Relaxed structures: V2O5

Biaxial strain was applied to V2O5 in the (001) plane. Positive strain is tensile. The atoms and the rest of the lattice relaxed, so that the only stress is the imposed one.

V2O5 (Pmmn), -1.2% biaxial strain in the (001) plane, relaxed in r2SCAN (VASP):
{"group": "Pmmn", "origin": 2, "cell": {"a": 3.506, "b": 11.45, "c": 4.398}, "sites": [["O", "2a", 0.25, 0.25, 0.9924], ["O", "4e", 0.25, 0.1039, 0.5222], ["O", "4e", 0.25, 0.569, 0.0042], ["V", "4e", 0.25, 0.1014, 0.8832]]}

V2O5 (Pmmn), -1.2% biaxial strain in the (001) plane, relaxed in PBEsol (VASP):
{"group": "Pmmn", "origin": 2, "cell": {"a": 3.5, "b": 11.451, "c": 4.398}, "sites": [["O", "2a", 0.25, 0.25, 0.9911], ["O", "4e", 0.25, 0.1038, 0.5224], ["O", "4e", 0.25, 0.5689, 0.0047], ["V", "4e", 0.25, 0.1014, 0.8834]]}

V2O5 (Pmmn), -2.4% biaxial strain in the (001) plane, relaxed in r2SCAN (VASP):
{"group": "Pmmn", "origin": 2, "cell": {"a": 3.464, "b": 11.31, "c": 4.51}, "sites": [["O", "2a", 0.25, 0.25, 0.9916], ["O", "4e", 0.25, 0.1044, 0.5256], ["O", "4e", 0.25, 0.5698, 0.0031], ["V", "4e", 0.25, 0.1011, 0.8774]]}

V2O5 (Pmmn), -2.4% biaxial strain in the (001) plane, relaxed in PBEsol (VASP):
{"group": "Pmmn", "origin": 2, "cell": {"a": 3.458, "b": 11.312, "c": 4.531}, "sites": [["O", "2a", 0.25, 0.25, 0.9896], ["O", "4e", 0.25, 0.1041, 0.5275], ["O", "4e", 0.25, 0.5696, 0.0038], ["V", "4e", 0.25, 0.101, 0.8775]]}

V2O5 (Pmmn), -3.6% biaxial strain in the (001) plane, relaxed in r2SCAN (VASP):
{"group": "Pmmn", "origin": 2, "cell": {"a": 3.421, "b": 11.171, "c": 4.603}, "sites": [["O", "2a", 0.25, 0.25, 0.9902], ["O", "4e", 0.25, 0.1047, 0.5275], ["O", "4e", 0.25, 0.5707, 0.001], ["V", "4e", 0.25, 0.1007, 0.8721]]}

V2O5 (Pmmn), -3.6% biaxial strain in the (001) plane, relaxed in PBEsol (VASP):
{"group": "Pmmn", "origin": 2, "cell": {"a": 3.415, "b": 11.173, "c": 4.651}, "sites": [["O", "2a", 0.25, 0.25, 0.9877], ["O", "4e", 0.25, 0.1042, 0.5315], ["O", "4e", 0.25, 0.5706, 0.0017], ["V", "4e", 0.25, 0.1005, 0.8724]]}

V2O5 (Pmmn), -3.6% biaxial strain in the (001) plane, other dimensions held, relaxed in r2SCAN (VASP):
{"group": "Pmmn", "origin": 2, "cell": {"a": 3.421, "b": 11.171, "c": 4.274}, "sites": [["O", "2a", 0.25, 0.25, 0.9914], ["O", "4e", 0.25, 0.1043, 0.4997], ["O", "4e", 0.25, 0.5709, 0.9997], ["V", "4e", 0.25, 0.1008, 0.8712]]}

V2O5 (Pmmn), -3.6% biaxial strain in the (001) plane, other dimensions held, relaxed in PBEsol (VASP):
{"group": "Pmmn", "origin": 2, "cell": {"a": 3.415, "b": 11.173, "c": 4.259}, "sites": [["O", "2a", 0.25, 0.25, 0.9892], ["O", "4e", 0.25, 0.1039, 0.4979], ["O", "4e", 0.25, 0.5708, 0.9997], ["V", "4e", 0.25, 0.1007, 0.8708]]}
